Crystal record: Ti2NbAl5 (I4/mmm)

Ti2NbAl5 was derived from Ti2TaAl5 (I4/mmm) by replacing Ta by Nb.

VASP relaxed the cell in r2SCAN, with PBE PAW potentials (Al, Ti_sv, Nb_sv), a 450 eV cutoff, Gaussian smearing of 0.1 eV. A copy was also relaxed with PBEsol (VASP).

Computing times, on virtual CPUs of a shared Intel Xeon server
Method | k-points | One run
r2SCAN (VASP) | 10×10×10 | 4.7 min on 1 CPU
PBEsol (VASP) | 10×10×10 | 2.2 min on 1 CPU
SCAN+rVV10 (VASP) | 10×10×10 | 5.2 min on 1 CPU
SCAN (VASP) | 10×10×10 | 6.1 min on 2 CPUs
HSE06 (VASP) | 8×8×8 | 15 min on 16 CPUs
One run is the wall time to compute the 8-atom cell from scratch, at fixed geometry with those k-points, plus any analysis of its bands, orbitals and charges, which differs between methods. HSE06 (VASP) takes its exact exchange from every second k-point along each axis.

The thermal expansion is from quasi-harmonic theory to first order, for the perfect crystal. Against 74 measured crystals, r2SCAN's mean coefficient was typically 10% off, and one time in ten 30% or more. PBEsol's was no worse, at 9% and 21%. The phonons were computed in supercells, with k-meshes of their own and a smearing of 0.3 eV. The learned potential's expansion is only a rough guide: typically 10% off PBEsol's, and at times a third or more. A metal's electrons add a small part, which the learned potential leaves out. The heat capacity is that of harmonic phonons and any free electrons at the static lattice, with the work of expansion. Against 65 measured crystals, the heat capacity in r2SCAN or PBEsol was typically 1.5% off, and one time in ten 5% or more.

The crystal is tetragonal (I4/mmm). Its primitive cell in fractional coordinates:
a, b, c = 3.931, 3.931, 8.66 Å; α, β, γ = 103.12°, 76.88°, 90°
Al 0.5 0.5 0
Al 0.6271 0.8729 0.7458
Al 0.3729 0.1271 0.2542
Al 0.1271 0.3729 0.7458
Al 0.8729 0.6271 0.2542
Ti 0.2445 0.7555 0.511
Ti 0.7555 0.2445 0.489
Nb 0 0 0

At 0 K, r2SCAN finds no imaginary vibration at the zone centre.

Property | Method and value
Formation energy (eV/atom) | r2SCAN gives −0.441, PBEsol gives −0.395
Volume per atom (Å³) | r2SCAN gives 15.84, PBEsol gives 15.67
Mean linear thermal expansion coefficient at 300 K (10⁻⁶/K) | r2SCAN gives 8.99, PBEsol gives 9.58
Heat capacity at constant pressure at 300 K (J/(K·mol of atoms)) | r2SCAN gives 22.6, PBEsol gives 22.8

It has no band gap in r2SCAN, and the states at the Fermi level are mainly Ti d and Nb d. It has none in HSE06 either.